Tetragonal BaTl2GeS4 from first principles

This crystal was derived from BaAg2GeS4 (I-42m) by replacing Ag by Tl.

How was it computed?
We optimised the atoms and lattice with plane-wave PBE in our DFT code, keeping the symmetry. We then ran the hybrid HSE06@PBE (GPAW) on the result. For comparison we relaxed it with the machine-learned potential PET-OMAD-S.

Computing times, on virtual CPUs of a shared Intel Xeon (Granite Rapids) server
Method | k-points | One run
PBE (our DFT code) | 5×5×5 | 23 s on 1 CPU
LAK (VASP) | 5×5×5 | not given
HSE06@PBE (GPAW) | 3×3×3 | not given
PET-OMAD-S | n/a | under 1 s on 1 CPU
One run is the wall time to compute the 8-atom cell from scratch, at fixed geometry with those k-points, plus any analysis of its bands, orbitals and charges, which differs between methods.

The cell's proportions changed by 29% as it relaxed. A machine-learned potential finds that this structure, once disturbed, distorts and gains at least 52 meV per atom. Spin-orbit coupling is left out of the properties listed below, though the crystal holds Tl. The formation energy's elemental references include the S8 molecule.

Where are the atoms?
The crystal is tetragonal (I-42m). Its primitive cell in JSON:
{"lattice_angstrom": [[-4.06, 4.06, 3.8172], [4.06, -4.06, 3.8172], [4.06, 4.06, -3.8172]], "species": ["S", "S", "S", "S", "Ge", "Tl", "Tl", "Ba"], "fractional": [[0.1713, 0.1713, 0.6772], [0.8287, 0.5059, 0.0], [0.5059, 0.8287, 0.0], [0.4941, 0.4941, 0.3228], [0.5, 0.5, 0.0], [0.25, 0.75, 0.5], [0.75, 0.25, 0.5], [0.0, 0.0, 0.0]]}

What is known of its stability?
At 0 K, PET-OMAD-S finds it unstable, with imaginary vibration at the zone centre (down to 43i cm⁻¹).

What does the calculation predict?
Property | Method and value
Band gap (eV) | PBE gives 0.14, HSE06@PBE gives 0.55
Formation energy (eV/atom) | PBE gives −0.788, PET-OMAD-S gives −0.759
Volume per atom (Å³) | PBE gives 31.46, PET-OMAD-S gives 28.94

The PBE gap is so narrow that the bands may be crossed or inverted.